Relaxed structures: Sc5Ir4Ga

Films of Sc5Ir4Ga with (110) faces were cut to different thicknesses. Each has the bulk's composition, and bare surfaces. The in-plane lattice was held at the bulk's, and all atoms relaxed.

The (110) surface of Sc5Ir4Ga (P4/mmm), 4.5 Å film, relaxed in r2SCAN:
20
Lattice="16.2472 0 0 0 4.5712 0 0 0 15.2692" pbc="T T F"
Sc 6.266 2.286 6.436
Sc 9.981 2.286 6.436
Sc 0 2.286 6.463
Sc 3.145 2.286 6.483
Sc 13.102 2.286 6.483
Ga 8.124 0 6.612
Ir 1.574 0 6.662
Ir 4.794 0 6.678
Ir 11.454 0 6.678
Ir 14.673 0 6.662
Ir 1.574 2.286 8.607
Ir 4.794 2.286 8.591
Ir 11.454 2.286 8.591
Ir 14.673 2.286 8.607
Ga 8.124 2.286 8.657
Sc 0 0 8.806
Sc 3.145 0 8.786
Sc 6.266 0 8.833
Sc 9.981 0 8.833
Sc 13.102 0 8.786

The (110) surface of Sc5Ir4Ga (P4/mmm), 4.5 Å film, relaxed in PBEsol:
20
Lattice="16.1225 0 0 0 4.5384 0 0 0 15.2692" pbc="T T F"
Sc 6.223 2.269 6.437
Sc 9.899 2.269 6.437
Sc 0 2.269 6.458
Sc 3.124 2.269 6.482
Sc 12.998 2.269 6.482
Ga 8.061 0 6.629
Ir 1.563 0 6.681
Ir 4.759 0 6.691
Ir 11.363 0 6.691
Ir 14.559 0 6.681
Ir 1.563 2.269 8.588
Ir 4.759 2.269 8.578
Ga 8.061 2.269 8.64
Ir 11.363 2.269 8.578
Ir 14.559 2.269 8.588
Sc 0 0 8.811
Sc 3.124 0 8.788
Sc 6.223 0 8.832
Sc 9.899 0 8.832
Sc 12.998 0 8.788

The (110) surface of Sc5Ir4Ga (P4/mmm), 6.8 Å film, relaxed in r2SCAN:
30
Lattice="16.2472 0 0 0 4.5712 0 0 0 17.5384" pbc="T T F"
Ga 8.124 0 6.404
Sc 0 2.286 6.425
Sc 6.311 2.286 6.416
Sc 9.936 2.286 6.416
Sc 3.154 2.286 6.458
Sc 13.094 2.286 6.458
Ir 1.582 0 6.607
Ir 4.802 0 6.634
Ir 11.445 0 6.634
Ir 14.666 0 6.607
Sc 0 0 8.769
Sc 3.152 0 8.769
Sc 6.313 0 8.769
Sc 9.934 0 8.769
Sc 13.095 0 8.769
Ir 1.592 2.286 8.769
Ir 4.81 2.286 8.769
Ga 8.124 2.286 8.769
Ir 11.438 2.286 8.769
Ir 14.656 2.286 8.769
Ir 1.582 0 10.931
Ir 4.802 0 10.904
Ir 11.445 0 10.904
Ir 14.666 0 10.931
Ga 8.124 0 11.134
Sc 0 2.286 11.113
Sc 3.154 2.286 11.08
Sc 6.311 2.286 11.123
Sc 9.936 2.286 11.123
Sc 13.094 2.286 11.08

The (110) surface of Sc5Ir4Ga (P4/mmm), 6.8 Å film, relaxed in PBEsol:
30
Lattice="16.1225 0 0 0 4.5384 0 0 0 17.5384" pbc="T T F"
Ga 8.061 0 6.431
Sc 0 2.269 6.439
Sc 6.262 2.269 6.433
Sc 9.86 2.269 6.433
Sc 3.129 2.269 6.474
Sc 12.993 2.269 6.474
Ir 1.571 0 6.624
Ir 4.765 0 6.65
Ir 11.357 0 6.65
Ir 14.552 0 6.624
Sc 0 0 8.769
Sc 3.132 0 8.769
Sc 6.277 0 8.769
Sc 9.846 0 8.769
Sc 12.991 0 8.769
Ir 1.58 2.269 8.769
Ir 4.775 2.269 8.769
Ga 8.061 2.269 8.769
Ir 11.347 2.269 8.769
Ir 14.543 2.269 8.769
Ir 1.571 0 10.914
Ir 4.765 0 10.889
Ir 11.357 0 10.889
Ir 14.552 0 10.914
Ga 8.061 0 11.107
Sc 0 2.269 11.099
Sc 3.129 2.269 11.064
Sc 6.262 2.269 11.105
Sc 9.86 2.269 11.105
Sc 12.993 2.269 11.064

The (110) surface of Sc5Ir4Ga (P4/mmm), 9.1 Å film, relaxed in r2SCAN:
40
Lattice="16.2472 0 0 0 4.5712 0 0 0 19.8075" pbc="T T F"
Ga 8.124 0 6.446
Sc 0 2.286 6.426
Sc 3.138 2.286 6.423
Sc 6.259 2.286 6.361
Sc 9.989 2.286 6.361
Sc 13.109 2.286 6.423
Ir 1.59 0 6.629
Ir 14.657 0 6.629
Ir 4.793 0 6.657
Ir 11.454 0 6.657
Ir 1.596 2.286 8.729
Ir 4.828 2.286 8.721
Ga 8.124 2.286 8.65
Ir 11.419 2.286 8.721
Ir 14.651 2.286 8.729
Sc 0 0 8.758
Sc 3.17 0 8.759
Sc 6.355 0 8.764
Sc 9.892 0 8.764
Sc 13.078 0 8.759
Sc 0 2.286 11.05
Sc 3.17 2.286 11.048
Sc 6.355 2.286 11.043
Sc 9.892 2.286 11.043
Sc 13.078 2.286 11.048
Ir 1.596 0 11.079
Ir 4.828 0 11.086
Ir 11.419 0 11.086
Ir 14.651 0 11.079
Ga 8.124 0 11.157
Ir 1.59 2.286 13.179
Ir 4.793 2.286 13.151
Ir 11.454 2.286 13.151
Ir 14.657 2.286 13.179
Sc 0 0 13.382
Sc 3.138 0 13.385
Sc 6.259 0 13.447
Sc 9.989 0 13.447
Sc 13.109 0 13.385
Ga 8.124 2.286 13.361

The (110) surface of Sc5Ir4Ga (P4/mmm), 9.1 Å film, relaxed in PBEsol:
40
Lattice="16.1225 0 0 0 4.5384 0 0 0 19.8075" pbc="T T F"
Sc 3.121 2.269 6.45
Sc 6.218 2.269 6.383
Sc 9.905 2.269 6.383
Sc 13.002 2.269 6.45
Ga 8.061 0 6.471
Sc 0 2.269 6.45
Ir 1.582 0 6.656
Ir 4.766 0 6.679
Ir 11.356 0 6.679
Ir 14.541 0 6.656
Ir 1.587 2.269 8.734
Ir 4.796 2.269 8.725
Ga 8.061 2.269 8.659
Ir 11.327 2.269 8.725
Ir 14.536 2.269 8.734
Sc 0 0 8.77
Sc 3.153 0 8.773
Sc 6.318 0 8.774
Sc 9.805 0 8.774
Sc 12.969 0 8.773
Sc 0 2.269 11.037
Sc 3.153 2.269 11.035
Sc 6.318 2.269 11.033
Sc 9.805 2.269 11.033
Sc 12.969 2.269 11.035
Ir 1.587 0 11.073
Ir 4.796 0 11.083
Ga 8.061 0 11.148
Ir 11.327 0 11.083
Ir 14.536 0 11.073
Ir 4.766 2.269 13.128
Ir 11.356 2.269 13.128
Ir 1.582 2.269 13.151
Ir 14.541 2.269 13.151
Ga 8.061 2.269 13.336
Sc 0 0 13.357
Sc 3.121 0 13.358
Sc 6.218 0 13.425
Sc 9.905 0 13.425
Sc 13.002 0 13.358
